Relaxed structures: Nb4Cu3

In Nb4Cu3, every Cu atom was replaced by Pd, Ag or Au. Each began in the structure of Nb4Cu3, and the atoms and the lattice relaxed within its symmetry.

Nb4Cu3 (P6/mmm), relaxed in PBEsol (our DFT code):
{"group": "P6/mmm", "cell": {"a": 4.903, "c": 4.999}, "sites": [["Cu", "3g", 0, 0.5, 0.5], ["Nb", "2c", "1/3", "2/3", 0], ["Nb", "2e", 0, 0, 0.2406]]}

Nb4Cu3 (P6/mmm), relaxed in LDA (VASP):
{"group": "P6/mmm", "cell": {"a": 4.862, "c": 4.966}, "sites": [["Cu", "3g", 0, 0.5, 0.5], ["Nb", "2c", "1/3", "2/3", 0], ["Nb", "2e", 0, 0, 0.2409]]}

Nb4Cu3 (P6/mmm), relaxed in r2SCAN+D3(BJ)-ATM (our DFT code):
{"group": "P6/mmm", "cell": {"a": 4.928, "c": 5.013}, "sites": [["Cu", "3g", 0, 0.5, 0.5], ["Nb", "2c", "1/3", "2/3", 0], ["Nb", "2e", 0, 0, 0.2401]]}

Nb4Cu3 (P6/mmm), relaxed in HSE06 (our DFT code):
{"group": "P6/mmm", "cell": {"a": 4.951, "c": 5.021}, "sites": [["Cu", "3g", 0, 0.5, 0.5], ["Nb", "2c", "1/3", "2/3", 0], ["Nb", "2e", 0, 0, 0.2362]]}

Nb4Cu3 (P6/mmm), relaxed in HISS (our DFT code):
{"group": "P6/mmm", "cell": {"a": 4.953, "c": 5.015}, "sites": [["Cu", "3g", 0, 0.5, 0.5], ["Nb", "2c", "1/3", "2/3", 0], ["Nb", "2e", 0, 0, 0.2353]]}

Nb4Pd3 (P6/mmm), relaxed in PBEsol (our DFT code):
{"group": "P6/mmm", "cell": {"a": 5.139, "c": 4.992}, "sites": [["Nb", "2c", "1/3", "2/3", 0], ["Nb", "2e", 0, 0, 0.2385], ["Pd", "3g", 0, 0.5, 0.5]]}

Nb4Pd3 (P6/mmm), relaxed in LDA (VASP):
{"group": "P6/mmm", "cell": {"a": 5.103, "c": 4.96}, "sites": [["Nb", "2c", "1/3", "2/3", 0], ["Nb", "2e", 0, 0, 0.2385], ["Pd", "3g", 0, 0.5, 0.5]]}

Nb4Pd3 (P6/mmm), relaxed in r2SCAN+D3(BJ)-ATM (our DFT code):
{"group": "P6/mmm", "cell": {"a": 5.162, "c": 5.01}, "sites": [["Nb", "2c", "1/3", "2/3", 0], ["Nb", "2e", 0, 0, 0.2376], ["Pd", "3g", 0, 0.5, 0.5]]}

Nb4Ag3 (P6/mmm), relaxed in PBEsol (our DFT code):
{"group": "P6/mmm", "cell": {"a": 5.203, "c": 5.154}, "sites": [["Ag", "3g", 0, 0.5, 0.5], ["Nb", "2c", "1/3", "2/3", 0], ["Nb", "2e", 0, 0, 0.2284]]}

Nb4Ag3 (P6/mmm), relaxed in LDA (VASP):
{"group": "P6/mmm", "cell": {"a": 5.161, "c": 5.114}, "sites": [["Ag", "3g", 0, 0.5, 0.5], ["Nb", "2c", "1/3", "2/3", 0], ["Nb", "2e", 0, 0, 0.229]]}

Nb4Ag3 (P6/mmm), relaxed in r2SCAN+D3(BJ)-ATM (our DFT code):
{"group": "P6/mmm", "cell": {"a": 5.228, "c": 5.188}, "sites": [["Ag", "3g", 0, 0.5, 0.5], ["Nb", "2c", "1/3", "2/3", 0], ["Nb", "2e", 0, 0, 0.2262]]}

Nb4Au3 (P6/mmm), relaxed in PBEsol (our DFT code):
{"group": "P6/mmm", "cell": {"a": 5.27, "c": 5.076}, "sites": [["Au", "3g", 0, 0.5, 0.5], ["Nb", "2c", "1/3", "2/3", 0], ["Nb", "2e", 0, 0, 0.2324]]}

Nb4Au3 (P6/mmm), relaxed in LDA (VASP):
{"group": "P6/mmm", "cell": {"a": 5.239, "c": 5.043}, "sites": [["Au", "3g", 0, 0.5, 0.5], ["Nb", "2c", "1/3", "2/3", 0], ["Nb", "2e", 0, 0, 0.2326]]}

Nb4Au3 (P6/mmm), relaxed in SCAN+rVV10 (VASP):
{"group": "P6/mmm", "cell": {"a": 5.259, "c": 5.056}, "sites": [["Au", "3g", 0, 0.5, 0.5], ["Nb", "2c", "1/3", "2/3", 0], ["Nb", "2e", 0, 0, 0.2337]]}

Nb4Au3 (P6/mmm), relaxed in r2SCAN+D3(BJ)-ATM (our DFT code):
{"group": "P6/mmm", "cell": {"a": 5.299, "c": 5.093}, "sites": [["Au", "3g", 0, 0.5, 0.5], ["Nb", "2c", "1/3", "2/3", 0], ["Nb", "2e", 0, 0, 0.2309]]}

Nb4Au3 (P6/mmm), relaxed in HSE06 (our DFT code):
{"group": "P6/mmm", "cell": {"a": 5.3, "c": 5.103}, "sites": [["Au", "3g", 0, 0.5, 0.5], ["Nb", "2c", "1/3", "2/3", 0], ["Nb", "2e", 0, 0, 0.2303]]}

Nb4Au3 (P6/mmm), relaxed in HISS (our DFT code):
{"group": "P6/mmm", "cell": {"a": 5.289, "c": 5.101}, "sites": [["Au", "3g", 0, 0.5, 0.5], ["Nb", "2c", "1/3", "2/3", 0], ["Nb", "2e", 0, 0, 0.2299]]}

Nb4Ag3 (P6/mmm), held on the lattice of Nb4Cu3, relaxed in r2SCAN (our DFT code):
{"group": "P6/mmm", "cell": {"a": 4.943, "c": 5.026}, "sites": [["Ag", "3g", 0, 0.5, 0.5], ["Nb", "2c", "1/3", "2/3", 0], ["Nb", "2e", 0, 0, 0.2277]]}

Nb4Ag3 (P6/mmm), held on the lattice of Nb4Cu3, relaxed in PBEsol (our DFT code):
{"group": "P6/mmm", "cell": {"a": 4.903, "c": 4.999}, "sites": [["Ag", "3g", 0, 0.5, 0.5], ["Nb", "2c", "1/3", "2/3", 0], ["Nb", "2e", 0, 0, 0.2291]]}

Nb4Ag3 (P6/mmm), held on the lattice of Nb4Cu3, relaxed in LDA (VASP):
{"group": "P6/mmm", "cell": {"a": 4.862, "c": 4.966}, "sites": [["Ag", "3g", 0, 0.5, 0.5], ["Nb", "2c", "1/3", "2/3", 0], ["Nb", "2e", 0, 0, 0.2295]]}

Nb4Ag3 (P6/mmm), held on the lattice of Nb4Cu3, relaxed in r2SCAN+D3(BJ)-ATM (our DFT code):
{"group": "P6/mmm", "cell": {"a": 4.928, "c": 5.013}, "sites": [["Ag", "3g", 0, 0.5, 0.5], ["Nb", "2c", "1/3", "2/3", 0], ["Nb", "2e", 0, 0, 0.2278]]}
